Relaxed structures: Hf2AlSi2

Films of Hf2AlSi2 with (100) faces were cut to different thicknesses. Each has the bulk's composition, and bare surfaces. Indices refer to the conventional cell of the ordered crystal (Immm). The in-plane lattice was held at the bulk's, and all atoms relaxed.

Hf2AlSi2 (Immm), relaxed in r2SCAN+rVV10+SOC:
{"group": "Immm", "cell": {"a": 3.832, "b": 5.55, "c": 7.737}, "sites": [["Al", "2b", 0, 0.5, 0.5], ["Hf", "4i", 0, 0, 0.2911], ["Si", "4g", 0, 0.2869, 0]]}

The (100) surface of Hf2AlSi2 (Immm), 3.8 Å film, relaxed in r2SCAN:
10
Lattice="5.5668 0 0 0 7.756 0 0 0 14.9142" pbc="T T F"
Al 0 0 6.168
Si 1.567 3.878 6.497
Si 3.999 3.878 6.497
Hf 2.783 1.494 6.82
Hf 2.783 6.262 6.82
Hf 0 2.384 8.094
Hf 0 5.372 8.094
Si 1.216 0 8.417
Si 4.351 0 8.417
Al 2.783 3.878 8.747

The (100) surface of Hf2AlSi2 (Immm), 3.8 Å film, relaxed in PBEsol:
10
Lattice="5.5657 0 0 0 7.7043 0 0 0 14.9142" pbc="T T F"
Al 0 0 6.182
Si 1.554 3.852 6.484
Si 4.012 3.852 6.484
Hf 2.783 1.484 6.828
Hf 2.783 6.22 6.828
Hf 0 2.368 8.086
Hf 0 5.337 8.086
Si 1.229 0 8.43
Si 4.336 0 8.43
Al 2.783 3.852 8.732

The (100) surface of Hf2AlSi2 (Immm), 3.8 Å film, relaxed in r2SCAN+rVV10+SOC:
10
Lattice="5.551 0 0 0 7.7374 0 0 0 14.9142" pbc="T T F"
Al 0 0 6.168
Si 1.558 3.869 6.496
Si 3.993 3.869 6.496
Hf 2.776 1.491 6.818
Hf 2.776 6.247 6.818
Hf 0 2.378 8.096
Hf 0 5.36 8.096
Si 1.217 0 8.418
Si 4.334 0 8.418
Al 2.776 3.869 8.746

The (100) surface of Hf2AlSi2 (Immm), 5.7 Å film, relaxed in r2SCAN:
15
Lattice="5.5668 0 0 0 7.756 0 0 0 16.8282" pbc="T T F"
Al 0 0 6.31
Si 1.194 3.878 6.41
Si 4.373 3.878 6.41
Hf 2.783 1.638 6.615
Hf 2.783 6.118 6.615
Si 1.515 0 8.414
Si 4.051 0 8.414
Hf 0 2.294 8.414
Al 2.783 3.878 8.414
Hf 0 5.462 8.414
Hf 2.783 1.638 10.213
Hf 2.783 6.118 10.213
Si 1.194 3.878 10.418
Si 4.373 3.878 10.418
Al 0 0 10.518

The (100) surface of Hf2AlSi2 (Immm), 5.7 Å film, relaxed in PBEsol:
15
Lattice="5.5657 0 0 0 7.7043 0 0 0 16.8282" pbc="T T F"
Al 0 0 6.302
Si 1.202 3.852 6.427
Si 4.364 3.852 6.427
Hf 2.783 1.62 6.622
Hf 2.783 6.084 6.622
Si 1.513 0 8.414
Si 4.053 0 8.414
Hf 0 2.28 8.414
Al 2.783 3.852 8.414
Hf 0 5.424 8.414
Hf 2.783 1.62 10.206
Hf 2.783 6.084 10.206
Si 1.202 3.852 10.401
Si 4.364 3.852 10.401
Al 0 0 10.527

The (100) surface of Hf2AlSi2 (Immm), 5.7 Å film, relaxed in r2SCAN+rVV10+SOC:
15
Lattice="5.551 0 0 0 7.7374 0 0 0 16.8282" pbc="T T F"
Al 0 0 6.302
Si 1.194 3.869 6.412
Si 4.357 3.869 6.412
Hf 2.776 1.626 6.623
Hf 2.776 6.112 6.623
Si 1.503 0 8.414
Si 4.048 0 8.414
Hf 0 2.289 8.414
Al 2.776 3.869 8.414
Hf 0 5.448 8.414
Hf 2.776 1.626 10.205
Hf 2.776 6.112 10.205
Si 1.194 3.869 10.416
Si 4.357 3.869 10.416
Al 0 0 10.526

The (100) surface of Hf2AlSi2 (Immm), 7.7 Å film, relaxed in r2SCAN:
20
Lattice="5.5668 0 0 0 7.756 0 0 0 18.7422" pbc="T T F"
Al 0 0 6.278
Si 1.2 3.878 6.443
Si 4.367 3.878 6.443
Hf 2.783 1.656 6.603
Hf 2.783 6.1 6.603
Si 1.559 0 8.356
Si 4.008 0 8.356
Hf 0 2.29 8.419
Al 2.783 3.878 8.397
Hf 0 5.466 8.419
Al 0 0 10.346
Hf 2.783 1.588 10.323
Hf 2.783 6.168 10.323
Si 1.224 3.878 10.386
Si 4.342 3.878 10.386
Hf 0 2.222 12.139
Hf 0 5.534 12.139
Si 1.583 0 12.299
Si 3.984 0 12.299
Al 2.783 3.878 12.464

The (100) surface of Hf2AlSi2 (Immm), 7.7 Å film, relaxed in PBEsol:
20
Lattice="5.5657 0 0 0 7.7043 0 0 0 18.7422" pbc="T T F"
Al 0 0 6.271
Si 1.205 3.852 6.451
Si 4.361 3.852 6.451
Hf 2.783 1.639 6.614
Hf 2.783 6.065 6.614
Si 1.557 0 8.36
Si 4.008 0 8.36
Hf 0 2.275 8.42
Al 2.783 3.852 8.401
Hf 0 5.429 8.42
Al 0 0 10.341
Hf 2.783 1.577 10.322
Hf 2.783 6.127 10.322
Si 1.225 3.852 10.382
Si 4.34 3.852 10.382
Hf 0 2.213 12.129
Hf 0 5.491 12.129
Si 1.578 0 12.291
Si 3.988 0 12.291
Al 2.783 3.852 12.471

The (100) surface of Hf2AlSi2 (Immm), 7.7 Å film, relaxed in r2SCAN+rVV10+SOC:
20
Lattice="5.551 0 0 0 7.7374 0 0 0 18.7422" pbc="T T F"
Al 0 0 6.274
Si 1.199 3.869 6.442
Si 4.352 3.869 6.442
Hf 2.776 1.645 6.608
Hf 2.776 6.092 6.608
Si 1.551 0 8.358
Si 4 0 8.358
Hf 0 2.285 8.422
Al 2.776 3.869 8.397
Hf 0 5.452 8.422
Al 0 0 10.346
Hf 2.776 1.584 10.32
Hf 2.776 6.154 10.32
Si 1.224 3.869 10.384
Si 4.327 3.869 10.384
Hf 0 2.223 12.134
Hf 0 5.514 12.134
Si 1.577 0 12.3
Si 3.974 0 12.3
Al 2.776 3.869 12.468

The (100) surface of Hf2AlSi2 (Immm), 9.6 Å film, relaxed in r2SCAN:
25
Lattice="5.5668 0 0 0 7.756 0 0 0 20.6561" pbc="T T F"
Al 0 0 6.249
Si 1.199 3.878 6.42
Si 4.368 3.878 6.42
Hf 2.783 1.641 6.599
Hf 2.783 6.115 6.599
Si 1.559 0 8.355
Si 4.008 0 8.355
Hf 0 2.278 8.399
Al 2.783 3.878 8.377
Hf 0 5.478 8.399
Al 0 0 10.328
Hf 2.783 1.596 10.328
Si 1.194 3.878 10.328
Si 4.373 3.878 10.328
Hf 2.783 6.16 10.328
Si 1.559 0 12.302
Si 4.008 0 12.302
Hf 0 2.278 12.257
Al 2.783 3.878 12.279
Hf 0 5.478 12.257
Hf 2.783 1.641 14.057
Hf 2.783 6.115 14.057
Si 1.199 3.878 14.236
Si 4.368 3.878 14.236
Al 0 0 14.407

The (100) surface of Hf2AlSi2 (Immm), 9.6 Å film, relaxed in PBEsol:
25
Lattice="5.5657 0 0 0 7.7043 0 0 0 20.6561" pbc="T T F"
Al 0 0 6.246
Si 1.2 3.852 6.432
Si 4.365 3.852 6.432
Hf 2.783 1.627 6.613
Hf 2.783 6.077 6.613
Si 1.558 0 8.363
Si 4.008 0 8.363
Hf 0 2.263 8.409
Al 2.783 3.852 8.385
Hf 0 5.442 8.409
Al 0 0 10.328
Hf 2.783 1.584 10.328
Si 1.193 3.852 10.328
Si 4.373 3.852 10.328
Hf 2.783 6.12 10.328
Hf 0 2.263 12.247
Hf 0 5.442 12.247
Si 1.558 0 12.293
Si 4.008 0 12.293
Al 2.783 3.852 12.271
Hf 2.783 1.627 14.043
Hf 2.783 6.077 14.043
Si 1.2 3.852 14.224
Si 4.365 3.852 14.224
Al 0 0 14.41

The (100) surface of Hf2AlSi2 (Immm), 9.6 Å film, relaxed in r2SCAN+rVV10+SOC:
25
Lattice="5.551 0 0 0 7.7374 0 0 0 20.6561" pbc="T T F"
Al 0 0 6.248
Si 1.196 3.869 6.423
Si 4.355 3.869 6.423
Hf 2.776 1.634 6.606
Hf 2.776 6.104 6.606
Si 1.551 0 8.358
Si 4 0 8.358
Hf 0 2.274 8.407
Al 2.776 3.869 8.38
Hf 0 5.463 8.407
Al 0 0 10.328
Hf 2.776 1.59 10.328
Si 1.192 3.869 10.328
Si 4.359 3.869 10.328
Hf 2.776 6.147 10.328
Hf 0 2.274 12.25
Hf 0 5.463 12.25
Si 1.551 0 12.298
Si 4 0 12.298
Al 2.776 3.869 12.277
Hf 2.776 1.634 14.051
Hf 2.776 6.104 14.051
Si 1.196 3.869 14.233
Si 4.355 3.869 14.233
Al 0 0 14.409
